Relaxed structures: TaNb2N3

One point defect at a time was put into TaNb2N3: N vacancy (next to 6 Nb); N interstitial. The perfect cell has 24 atoms. Its lattice was held, and the atoms relaxed.

A neutral N vacancy (next to 6 Nb) in TaNb2N3 (P-6m2), 24-atom cell, relaxed in PBEsol (VASP):
{"group": "P-6m2", "cell": {"a": 5.863, "c": 8.585}, "sites": [["N", "2i", "2/3", "1/3", 0.1666], ["N", "3k", 0.1666, 0.3333, 0.5], ["N", "6n", 0.1663, 0.3325, 0.1651], ["Nb", "2h", "1/3", "2/3", 0.3344], ["Nb", "6n", 0.3324, 0.1662, 0.3321], ["Ta", "1c", "1/3", "2/3", 0], ["Ta", "3j", 0.3342, 0.1671, 0]]}

A neutral N interstitial in TaNb2N3 (P-6m2), 24-atom cell, relaxed in PBEsol (VASP):
25
Lattice="5.8629 0 0 -2.9315 5.0775 0 0 0 8.5852" pbc="T T T"
Ta 4.314 0.827 0.048
Ta 1.335 0.776 0.102
Ta -0.04 3.34 0.055
Ta 2.868 3.432 0.102
N -0.08 1.669 1.507
N 2.861 1.666 1.474
N -1.53 4.2 1.506
N 1.387 4.211 1.507
Nb 1.398 0.829 2.922
Nb 4.316 0.825 2.924
Nb -0.069 3.357 2.922
Nb 2.854 3.351 2.922
N -0.08 1.667 4.32
N -1.534 4.203 4.324
N 1.39 4.212 4.32
N 2.856 1.669 4.353
Nb 1.326 0.774 5.732
Nb 2.866 3.441 5.732
Nb 4.298 0.836 5.797
Nb -0.049 3.346 5.78
N 2.706 0.985 7.206
N -0.015 1.637 7.225
N 3.373 2.14 7.206
N -1.554 4.215 7.225
N 1.447 4.17 7.225
